Triclinic BaSrSc4O8 from first principles

BaSrSc4O8 was built from SrAl2O4 (C2) by replacing 50% of the Sr by Ba in an ordered pattern, then replacing Al by Sc.

How was it computed?
We optimised the atoms and lattice with plane-wave PBEsol in VASP. We then ran the hybrid HSE06 (VASP) on the result. For comparison we relaxed it with the machine-learned potential MACE-MPA-0.

Computing times, on virtual CPUs of a shared Intel Xeon server
Method | k-points | One run
PBEsol (VASP) | 6×6×3 | 4.8 min on 4 CPUs
r2SCAN (VASP) | 6×6×3 | 8.2 min on 4 CPUs
HSE06 (VASP) | 3×3×2 | 20 min on 16 CPUs
HSE06+BSE (VASP) | 5×5×3 | 71 min on 16 CPUs
MACE-MPA-0 | n/a | under 1 s on 1 CPU
One run is the wall time to compute the 14-atom cell from scratch, at fixed geometry with those k-points, plus any analysis of its bands, orbitals and charges, which differs between methods. Semilocal runs correct the energies, forces and stresses of HSE06 (VASP) for a coarse k-mesh, and a single run's time leaves them out. The time of a method with +BSE in its name includes its semilocal bands and screening, but not the run whose gap it borrows.

The HSE06 k-mesh is coarse, which can put its gap about 0.05 eV off.

Where are the atoms?
The crystal is triclinic (P1). Its primitive cell in POSCAR format:
BaSrSc4O8
1.0
5.0186 -2.8598 -0.0727
4.9627 2.7616 -0.0327
-0.6932 0.0779 8.7131
O Sc Ba Sr
8 4 1 1
Direct
0.3026 0.6779 0.9829
0.7222 0.2853 0.5129
0.5242 0.8225 0.7429
0.1992 0.4781 0.2565
0.9774 0.3236 0.9586
0.635 0.0005 0.059
0.4232 0.9418 0.419
0.071 0.5818 0.5897
0.6988 0.6481 0.5515
0.3633 0.3157 0.4569
0.633 0.6872 0.9506
0.292 0.3552 0.0442
0.0225 0.0015 0.2313
0.0425 0.974 0.7437

What is known of its stability?
At 0 K, MACE-MPA-0 finds a vibration that is very soft or unstable.

What does the calculation predict?
Property | PBEsol | HSE06 | MACE-MPA-0
Band gap (eV) | 3.67 | 5.20 | n/a
Formation energy (eV/atom) | −3.251 | n/a | −3.335
Volume per atom (Å³) | 17.44 | n/a | 18.55
Bulk modulus (GPa) | n/a | n/a | 43

In PBEsol the gap is indirect; the valence edge is mainly O p. The force field rigid-ion Morse has no result, as it relaxes the crystal to another structure. Excitons were added by the Bethe-Salpeter equation (HSE06+BSE, in VASP), on PBEsol bands moved rigidly to the gap of HSE06. The equation's k-mesh and limited bands can put its refractive index 5% off, or 10% near the absorption edge. HSE06's gap is often 1 to 3 eV too narrow in a wide-gap crystal, and about 1 eV in a thin film, which puts the excitons too low by as much, and an index up to 15% too high. In HSE06+BSE, the mean refractive index at 589 nm is 1.94.